Crystal record: Ce3UB3C5 (Pmm2)

This crystal was derived from U4B3C5 (Pmm2) by replacing 75% of the U by Ce in an ordered pattern.

We optimised the atoms and lattice with plane-wave r2SCAN in our DFT code, keeping the symmetry. We then ran the hybrid HSE06 (our DFT code) on the result. For comparison we relaxed it with PBEsol (our DFT code).

Computing times, on virtual CPUs of a shared Intel Xeon server
Method | k-points | One run
r2SCAN (our DFT code) | 9×8×3 | 1.9 min on 4 CPUs
r2SCAN (VASP) | 9×8×3 | not given
PBEsol (our DFT code) | 9×8×3 | 2.7 min on 1 CPU
MS-B86bl (VASP) | 9×8×3 | not given
HSE06 (our DFT code) | 9×8×3 | 3.4 min on 16 CPUs
One run is the wall time to compute the 12-atom cell from scratch, at fixed geometry with those k-points, plus any analysis of its bands, orbitals and charges, which differs between methods.

A machine-learned potential finds that this structure, once disturbed, distorts and gains at least 14 meV per atom. The formation energy's elemental references include diamond-cubic C. Spin-orbit coupling is left out of the properties listed below, though it is strong in a 5f shell. Spin-orbit coupling splits 5f bands by about 1 eV, so the gaps, masses and densities of states of a method without it are rough. HSE06 tends to make a metal's bands too wide and its moments too large, so a GGA is often nearer to measurement. The density of states is a broadened average over interpolated bands, and can be 20% or more from the value at the Fermi level itself.

data_Ce3UB3C5
_symmetry_space_group_name_H-M 'Pmm2'
_symmetry_Int_Tables_number 25
_cell_length_a 3.348
_cell_length_b 3.769
_cell_length_c 12.171
_cell_angle_alpha 90
_cell_angle_beta 90
_cell_angle_gamma 90
loop_
_atom_site_label
_atom_site_fract_x
_atom_site_fract_y
_atom_site_fract_z
B1 0 0.5 0.9671
B2 0.5 0.5 0.0421
B3 0.5 0 0.528
C1 0 0 0.3417
C2 0 0.5 0.8408
C3 0.5 0.5 0.171
C4 0.5 0 0.6547
C5 0 0 0.4605
Ce1 0 0 0.1438
Ce2 0 0.5 0.6348
U1 0.5 0.5 0.3584
Ce3 0.5 0 0.8571

Formation energy (eV/atom): r2SCAN gives −0.433, PBEsol gives −0.316
Volume per atom (Å³): r2SCAN gives 12.80, PBEsol gives 12.38
Density of states within 0.4 eV of E_F (states/eV per atom): r2SCAN gives 0.73, HSE06 gives 0.37, PBEsol gives 0.81

It has no band gap in r2SCAN, and the states at the Fermi level are mainly Ce f and U f. It has none in HSE06 either.

At 0 K, the machine-learned potential SevenNet-0 finds no imaginary vibration in a supercell of 48 atoms.